Pb3Cd2Sn3S8 (Cm)

The starting structure is that of Pb3CdSe4 (R-3m), with half of the Pb replaced by Sn and Se replaced by S in one ordered arrangement.

VASP relaxed the cell in PBEsol, with PBE PAW potentials (S, Cd, Sn_d, Pb_d), a 450 eV cutoff, Gaussian smearing of 0.02 eV. That geometry also served for the hybrid HSE06 (VASP). A copy was also relaxed with the machine-learned potential PET-OMAD-S.

Computing times, on virtual CPUs of a shared AMD EPYC server
Method | k-points | One run
PBEsol (VASP) | 6×3×6 | 4.3 min on 4 CPUs
r2SCAN (VASP) | 6×3×6 | 5.1 min on 8 CPUs
MS1 (VASP) | 6×3×6 | 4.9 min on 6 CPUs
B1WC (VASP) | 3×2×3 | 4.6 min on 16 CPUs
HSE06 (VASP) | 3×2×3 | 7.5 min on 16 CPUs
PET-OMAD-S | n/a | under 1 s on 1 CPU
One run is the wall time to compute the 16-atom cell from scratch, at fixed geometry with those k-points, plus any analysis of its bands, orbitals and charges, which differs between methods.

Spin-orbit coupling is left out of the properties listed below, though the crystal holds Pb. The formation energy's elemental references include the S8 molecule.

Method | Band gap (eV) | Formation energy (eV/atom) | Volume per atom (Å³) | Bulk modulus (GPa)
PBEsol | 0.18 | −0.500 | 23.42 | n/a
HSE06 | 0.58 | n/a | n/a | n/a
PET-OMAD-S | n/a | −0.512 | 23.34 | 61

The PBEsol gap is so narrow that the bands may be crossed or inverted.

At 0 K, PET-OMAD-S finds no imaginary vibration in a supercell of 64 atoms.

data_Pb3Cd2Sn3S8
_symmetry_space_group_name_H-M 'Cm'
_symmetry_Int_Tables_number 8
_cell_length_a 26.419
_cell_length_b 4.054
_cell_length_c 7.026
_cell_angle_alpha 90
_cell_angle_beta 95.12
_cell_angle_gamma 90
loop_
_atom_site_label
_atom_site_fract_x
_atom_site_fract_y
_atom_site_fract_z
S1 0.3165 0 0.4329
S2 0.9426 0 0.3183
S3 0.5514 0 0.1827
S4 0.1879 0 0.0672
S5 0.8168 0 0.9463
S6 0.4427 0 0.8125
S7 0.0529 0 0.6853
S8 0.6859 0 0.5584
Cd1 0.9983 0 0.9984
Cd2 0.4991 0 0.5005
Sn1 0.7524 0 0.2494
Sn2 0.3804 0 0.1274
Sn3 0.8799 0 0.6241
Pb1 0.1199 0 0.3725
Pb2 0.6213 0 0.8742
Pb3 0.252 0 0.7499